Relaxed structures: AlTaO4

In AlTaO4 at 5 GPa, every Al atom was replaced by V or La. Each began in the structure of AlTaO4, and the atoms and the lattice relaxed at 5 GPa within its symmetry.

VTaO4 (Cmc21), at 5 GPa, spin-polarized, relaxed in PBEsol (GPAW):
{"group": "Cmc2_1", "cell": {"a": 3.485, "b": 15.739, "c": 4.768}, "sites": [["O", "4a", 0, 0.0953, 0.8928], ["O", "4a", 0, 0.2975, 0.4519], ["O", "4a", 0, 0.3155, 0.9522], ["O", "4a", 0, 0.4678, 0.8719], ["Ta", "4a", 0, 0.4137, 0.2272], ["V", "4a", 0, 0.2065, 0.1706]]}
